Relaxed structures: YSe

In YSe, every Y atom was replaced by Sc, Lu or Bi. Each began in the structure of YSe, and the atoms and the lattice relaxed within its symmetry.

YSe (Fm-3m), relaxed in PBE (VASP):
{"group": "Fm-3m", "cell": {"a": 5.771}, "sites": [["Se", "4a", 0, 0, 0], ["Y", "4b", 0, 0, 0.5]]}

YSe (Fm-3m), relaxed in PW91 (GPAW):
{"group": "Fm-3m", "cell": {"a": 5.76}, "sites": [["Se", "4a", 0, 0, 0], ["Y", "4b", 0, 0, 0.5]]}

LuSe (Fm-3m), relaxed in PBE (VASP):
{"group": "Fm-3m", "cell": {"a": 5.646}, "sites": [["Lu", "4b", 0, 0, 0.5], ["Se", "4a", 0, 0, 0]]}

BiSe (Fm-3m), unstable to distortion according to a learned potential, relaxed in PBE (VASP):
{"group": "Fm-3m", "cell": {"a": 6.162}, "sites": [["Bi", "4b", 0, 0, 0.5], ["Se", "4a", 0, 0, 0]]}

BiSe (Fm-3m), unstable to distortion according to a learned potential, relaxed in PW91 (GPAW):
{"group": "Fm-3m", "cell": {"a": 6.155}, "sites": [["Bi", "4b", 0, 0, 0.5], ["Se", "4a", 0, 0, 0]]}

ScSe (Fm-3m), held on the lattice of YSe, relaxed in PBE (VASP):
{"group": "Fm-3m", "cell": {"a": 5.771}, "sites": [["Sc", "4b", 0, 0, 0.5], ["Se", "4a", 0, 0, 0]]}
